Relaxed structures: K4ZnAsP

In K4ZnAsP, every Zn atom was replaced by Be, Mg or Cd. Each began in the structure of K4ZnAsP, and the atoms and the lattice relaxed within its symmetry.

K4ZnAsP (R3m), relaxed in LDA (CP2K):
{"group": "R3m", "cell": {"a": 5.518, "c": 25.95}, "sites": [["As", "3a", 0, 0, 0.9137], ["K", "3a", 0, 0, 0.2073], ["K", "3a", 0, 0, 0.3847], ["K", "3a", 0, 0, 0.6165], ["K", "3a", 0, 0, 0.7904], ["P", "3a", 0, 0, 0.0857], ["Zn", "3a", 0, 0, 0.0017]]}

K4BeAsP (R3m), relaxed in r2SCAN (VASP):
{"group": "R3m", "cell": {"a": 5.625, "c": 25.507}, "sites": [["As", "3a", 0, 0, 0.0794], ["Be", "3a", 0, 0, 0.9981], ["K", "3a", 0, 0, 0.2097], ["K", "3a", 0, 0, 0.376], ["K", "3a", 0, 0, 0.6234], ["K", "3a", 0, 0, 0.7928], ["P", "3a", 0, 0, 0.9206]]}

K4MgAsP (R3m), relaxed in PBEsol (GPAW):
{"group": "R3m", "cell": {"a": 5.71, "c": 27.259}, "sites": [["As", "3a", 0, 0, 0.0892], ["K", "3a", 0, 0, 0.2099], ["K", "3a", 0, 0, 0.3968], ["K", "3a", 0, 0, 0.6009], ["K", "3a", 0, 0, 0.7932], ["Mg", "3a", 0, 0, 0.9987], ["P", "3a", 0, 0, 0.9112]]}

K4CdAsP (R3m), relaxed in LDA (CP2K):
{"group": "R3m", "cell": {"a": 5.568, "c": 26.849}, "sites": [["As", "3a", 0, 0, 0.0905], ["Cd", "3a", 0, 0, 0.9987], ["K", "3a", 0, 0, 0.2092], ["K", "3a", 0, 0, 0.3908], ["K", "3a", 0, 0, 0.6074], ["K", "3a", 0, 0, 0.7932], ["P", "3a", 0, 0, 0.9102]]}

K4CdAsP (R3m), held on the lattice of K4ZnAsP, relaxed in r2SCAN (VASP):
{"group": "R3m", "cell": {"a": 5.684, "c": 26.476}, "sites": [["As", "3a", 0, 0, 0.9084], ["Cd", "3a", 0, 0, 0.0012], ["K", "3a", 0, 0, 0.2087], ["K", "3a", 0, 0, 0.3953], ["K", "3a", 0, 0, 0.6073], ["K", "3a", 0, 0, 0.7883], ["P", "3a", 0, 0, 0.0908]]}

K4CdAsP (R3m), held on the lattice of K4ZnAsP, relaxed in PBEsol (GPAW):
{"group": "R3m", "cell": {"a": 5.625, "c": 26.308}, "sites": [["As", "3a", 0, 0, 0.0917], ["Cd", "3a", 0, 0, 0.9987], ["K", "3a", 0, 0, 0.2115], ["K", "3a", 0, 0, 0.3922], ["K", "3a", 0, 0, 0.6053], ["K", "3a", 0, 0, 0.7916], ["P", "3a", 0, 0, 0.909]]}
